Relaxed structures: CaZn2As2

Films of CaZn2As2 with (11-20) faces were cut to different thicknesses. Each has the bulk's composition, and bare surfaces. The in-plane lattice was held at the bulk's, and all atoms relaxed.

The (11-20) surface of CaZn2As2 (P-3m1), 4.2 Å film, relaxed in PBE (GPAW):
10
Lattice="7.0317 0 0 0 7.2539 0 0 0 15.094" pbc="T T F"
As 5.192 1.24 6.325
As 1.84 6.014 6.325
Ca 0 3.627 6.832
Zn 2.687 1.039 6.879
Zn 4.345 6.215 6.879
Zn 4.345 2.588 8.215
Zn 2.687 4.666 8.215
Ca 0 0 8.262
As 1.84 2.387 8.769
As 5.192 4.867 8.769

The (11-20) surface of CaZn2As2 (P-3m1), 6.3 Å film, relaxed in PBE (GPAW):
15
Lattice="7.0317 0 0 0 7.2539 0 0 0 17.1881" pbc="T T F"
As 5.15 1.248 6.329
As 1.882 6.006 6.329
Ca 0 3.627 6.582
Zn 2.715 1.051 6.799
Zn 4.316 6.202 6.799
Ca 0 0 8.594
Zn 4.623 2.249 8.594
As 1.77 2.521 8.594
As 5.262 4.733 8.594
Zn 2.408 5.005 8.594
Zn 2.715 1.051 10.389
Zn 4.316 6.202 10.389
Ca 0 3.627 10.606
As 5.15 1.248 10.859
As 1.882 6.006 10.859

The (11-20) surface of CaZn2As2 (P-3m1), 8.4 Å film, relaxed in PBE (GPAW):
20
Lattice="7.0317 0 0 0 7.2539 0 0 0 19.2821" pbc="T T F"
As 5.138 1.269 6.337
As 1.894 5.985 6.337
Ca 0 3.627 6.672
Zn 2.703 1.043 6.811
Zn 4.329 6.211 6.811
Ca 0 0 8.41
Zn 4.488 2.37 8.524
Zn 2.543 4.884 8.524
As 1.789 2.462 8.627
As 5.243 4.792 8.627
As 5.243 1.165 10.655
As 1.789 6.089 10.655
Zn 2.543 1.257 10.758
Zn 4.488 5.997 10.758
Ca 0 3.627 10.872
Zn 4.329 2.584 12.471
Zn 2.703 4.67 12.471
Ca 0 0 12.61
As 1.894 2.358 12.945
As 5.138 4.896 12.945
